Crystal record: CdZn2SeTe2 (C222)

The starting structure is that of ZnTe (P6_422), with 1/3 of the Te replaced by Se and 1/3 of the Zn replaced by Cd in one ordered arrangement.

How was it computed?
Structure relaxed by r2SCAN in our DFT code. Also run on that structure: r2SCAN+SOC (our DFT code). Relaxed separately: the hybrid HSE06 (our DFT code) and PBEsol (our DFT code).

Computing times, on virtual CPUs of a shared AMD EPYC server
Method | k-points | One run
r2SCAN (our DFT code) | 10×10×4 | 99 s on 1 CPU
r2SCAN (GPAW) | 10×10×4 | not given
PBEsol (our DFT code) | 10×10×4 | 95 s on 1 CPU
r2SCAN+SOC (our DFT code) | 10×10×4 | 3.2 min on 2 CPUs
HSE06 (our DFT code) | 10×10×4 | 71 s on 8 CPUs
HISS (our DFT code) | 10×10×4 | 76 s on 8 CPUs
One run is the wall time to compute the 6-atom cell from scratch, at fixed geometry with those k-points, plus any analysis of its bands, orbitals and charges, which differs between methods.

The density of states is a broadened average over interpolated bands, and can be 20% or more from the value at the Fermi level itself.

Where are the atoms?
Orthorhombic, C222 (No. 21), with a = 4.245 Å, b = 7.432 Å, c = 9.817 Å
Zn 4k (1/4, 1/4, 0.146)
Se 2b (0, 1/2, 0)
Cd 2c (0, 1/2, 1/2)
Te 4k (1/4, 1/4, 0.689)

What does the calculation predict?
Property | Method and value
Band gap (eV) | r2SCAN gives 0.40, HSE06 gives 0.74, PBEsol gives 0.00, r2SCAN+SOC gives 0.30
Formation energy (eV/atom) | r2SCAN gives −0.472, HSE06 gives −0.504, PBEsol gives −0.329
Volume per atom (Å³) | r2SCAN gives 25.81, HSE06 gives 25.96, PBEsol gives 25.02
Bulk modulus (GPa) | PBEsol gives 56
Density of states within 0.4 eV of E_F (states/eV per atom) | PBEsol gives 0.04
Shear modulus (GPa) | PBEsol gives 24
Debye temperature from elasticity (K) | PBEsol gives 220

In r2SCAN the gap is indirect; the valence edge is mainly Te p; the conduction edge is mainly Zn s and Te s. The hybrid HISS in our DFT code disagrees on the band gap, giving 1.14 eV. The force field Stillinger-Weber disagrees on the Debye temperature from elasticity, giving 161 K.

What is known of its stability?
At 0 K, the machine-learned potential PET-OMat-S finds no imaginary vibration in a supercell of 24 atoms.